Relaxed structures: CuInSe2

Films of CuInSe2 with (110) faces were cut to different thicknesses. Each has the bulk's composition, and bare surfaces. The in-plane lattice was held at the bulk's, and all atoms relaxed.

The (110) surface of CuInSe2 (I-42d), 4.1 Å film, relaxed in PBE:
8
Lattice="7.2176 0 0 -2.4458 6.7906 0 0 0 15.3373" pbc="T T F"
Se 3.995 2.617 6.321
Se -1.22 5.663 6.633
In 3.25 0.361 7.28
Cu 5.935 3.242 7.485
Cu 2.326 3.242 7.852
In 6.859 0.361 8.057
Se 2.389 5.663 8.705
Se 0.386 2.617 9.017
